Cubic CaZnMn4Se8 from first principles

This crystal was built from ZnMn2Se4 (Fd-3m) by replacing 50% of the Zn by Ca in an ordered pattern.

The geometry is from PBEsol (VASP, 500 eV cutoff) under symmetry constraints. Single-point runs followed with r2SCAN (VASP). Values from the machine-learned potential MACE-MPA-0 follow a separate relaxation.

Computing times, on virtual CPUs of a shared server
Method | k-points | One run
PBEsol (VASP) | 5×5×5 | 2.7 min on 6 CPUs
r2SCAN (VASP) | 5×5×5 | 9 min on 12 CPUs
MACE-MPA-0 | n/a | under 1 s on 1 CPU
One run is the wall time to compute the 14-atom cell from scratch, at fixed geometry with those k-points, plus any analysis of its bands, orbitals and charges, which differs between methods.

The formation energy's elemental references include antiferromagnetic fcc Mn. Bulk CaZnMn4Se8 was computed with parallel spins. At its relaxed geometry under PBEsol, one antiparallel start ends about 20 meV per magnetic atom lower, so the moment, gap and stability given are not the ground state's. The k-mesh alone can make changes of about 3% in the density of states, so its trend here is hardly resolved.

The crystal is cubic (F-43m). Its primitive cell in fractional coordinates:
a, b, c = 7.63, 7.63, 7.63 Å; α, β, γ = 60°, 60°, 60°
Mn 0.1237 0.6254 0.6254
Mn 0.6254 0.1237 0.6254
Mn 0.6254 0.6254 0.1237
Mn 0.6254 0.6254 0.6254
Ca 0.25 0.25 0.25
Zn 0 0 0
Se 0.8215 0.3928 0.3928
Se 0.3928 0.8215 0.3928
Se 0.3928 0.3928 0.8215
Se 0.3928 0.3928 0.3928
Se 0.4041 0.8653 0.8653
Se 0.8653 0.4041 0.8653
Se 0.8653 0.8653 0.4041
Se 0.8653 0.8653 0.8653

Method | Formation energy (eV/atom) | Spin moment per atom (μB) | Volume per atom (Å³) | Bulk modulus (GPa)
PBEsol | −0.526 | 1.14 | 22.43 | n/a
MACE-MPA-0 | −0.625 | n/a | 23.70 | 56
r2SCAN | n/a | 1.14 | n/a | n/a

It has no band gap in PBEsol, and the states at the Fermi level are mainly Mn d and Se p.

At 0 K, MACE-MPA-0 finds no imaginary vibration at the zone centre.